Crystal record: Y2Co2Ga (P4/mbm)

Y2Co2Ga was derived from Y2Cu2In (P4/mbm) by replacing Cu by Co, then replacing In by Ga.

We optimised the atoms and lattice with plane-wave PBEsol, keeping the symmetry. For comparison we relaxed it with the hybrid HISS, the machine-learned potential PET-OMat-S and r2SCAN.

Computing times, on virtual CPUs of a shared AMD EPYC server
Method | k-points | One run
PBEsol | 4×4×8 | 71 s on 1 CPU
r2SCAN | 4×4×8 | 75 s on 1 CPU
HISS | 4×4×8 | 1.7 min on 8 CPUs
PET-OMat-S | n/a | under 1 s on 1 CPU
PBEsol+DMFT (w2dynamics) | 10×6×6 | not given
One run is the wall time to compute the 10-atom cell from scratch, at fixed geometry with those k-points, plus any analysis of its bands, orbitals and charges, which differs between methods. DMFT's k-points and times are for primitive cells, which can have fewer atoms, and one run covers its bands and all the iterations of its loop.

HISS tends to make a metal's bands too wide and its moments too large, so a GGA is often nearer to measurement. HISS is a doubly range-separated hybrid on PBE, with exact exchange only at middle range. The density of states is a broadened average over interpolated bands, and can be 20% or more from the value at the Fermi level itself. The spins were started parallel, and another order may lie lower. A review of the runs doubts the spin moment per atom from HISS, as this method may have relaxed the cell to another structure than the given one.

Formation energy (eV/atom): PBEsol gives −0.322, PET-OMat-S gives −0.331
Spin moment per atom (μB): PBEsol gives 0.13, HISS gives 0.47, r2SCAN gives 0.42
Volume per atom (Å³): PBEsol gives 17.73, PET-OMat-S gives 18.54
Bulk modulus (GPa): PBEsol gives 96, PET-OMat-S gives 87
Density of states within 0.4 eV of E_F (states/eV per atom): PBEsol gives 0.93, HISS gives 0.41, r2SCAN gives 0.80
Shear modulus (GPa): PBEsol gives 40, PET-OMat-S gives 39

It has no band gap in PBEsol. It has none in HISS either. The hybrid HSE06 in a DFT program has no result, as it relaxes the crystal to another structure. Dynamical mean-field theory (PBEsol+DMFT in w2dynamics; U = 7.3 eV and J = 0.88 eV on Co d) describes the paramagnet at 600 K. Such results depend on U and J. The paramagnet is a Fermi liquid. It has a mass enhancement of 1.4 and no large unscreened d moment.

A sample of this composition has been made, with a cell that fits Immm (Hryn' et al., 1984).

At 0 K, PBEsol finds no imaginary vibration at the zone centre.

The crystal is tetragonal (P4/mbm). Its primitive cell in POSCAR format:
Y2Co2Ga
1.0
4.7351 0 4.7351
4.7351 0 -4.7351
0 3.9541 0
Co Y Ga
4 4 2
Direct
0.3829 0.8829 0.5
0.6171 0.1171 0.5
0.1171 0.3829 0.5
0.8829 0.6171 0.5
0.1829 0.6829 0
0.8171 0.3171 0
0.3171 0.1829 0
0.6829 0.8171 0
0 0 0.5
0.5 0.5 0.5